Relaxed structures: Zr2NiP

Biaxial strain was applied to Zr2NiP in the (001) plane. Positive strain is tensile. Indices refer to the conventional cell of the ordered crystal (P21/m). The atoms and the rest of the lattice relaxed, so that the only stress is the imposed one.

Zr2NiP (P21/m), +0.8% biaxial strain in the (001) plane, relaxed in PBE (VASP):
{"group": "P2_1/m", "cell": {"a": 5.305, "b": 3.677, "c": 7.44, "beta": 110.75}, "sites": [["Ni", "2e", 0.3504, 0.25, 0.7097], ["P", "2e", 0.1418, 0.75, 0.7892], ["Zr", "2e", 0.2204, 0.75, 0.4307], ["Zr", "2e", 0.2838, 0.25, 0.0761]]}

Zr2NiP (P21/m), +1.6% biaxial strain in the (001) plane, relaxed in PBE (VASP):
{"group": "P2_1/m", "cell": {"a": 5.347, "b": 3.706, "c": 7.403, "beta": 111.06}, "sites": [["Ni", "2e", 0.3492, 0.25, 0.7097], ["P", "2e", 0.1421, 0.75, 0.789], ["Zr", "2e", 0.2203, 0.75, 0.4306], ["Zr", "2e", 0.284, 0.25, 0.0766]]}

Zr2NiP (P21/m), +2.4% biaxial strain in the (001) plane, relaxed in PBE (VASP):
{"group": "P2_1/m", "cell": {"a": 5.389, "b": 3.735, "c": 7.367, "beta": 111.38}, "sites": [["Ni", "2e", 0.3481, 0.25, 0.7098], ["P", "2e", 0.1421, 0.75, 0.7887], ["Zr", "2e", 0.2201, 0.75, 0.4303], ["Zr", "2e", 0.2842, 0.25, 0.077]]}

Zr2NiP (P21/m), +2.4% biaxial strain in the (001) plane, other dimensions held, relaxed in PBE (VASP):
{"group": "P2_1/m", "cell": {"a": 5.389, "b": 3.735, "c": 7.499, "beta": 110.88}, "sites": [["Ni", "2e", 0.3489, 0.25, 0.7098], ["P", "2e", 0.1422, 0.75, 0.789], ["Zr", "2e", 0.2195, 0.75, 0.4313], ["Zr", "2e", 0.285, 0.25, 0.0762]]}
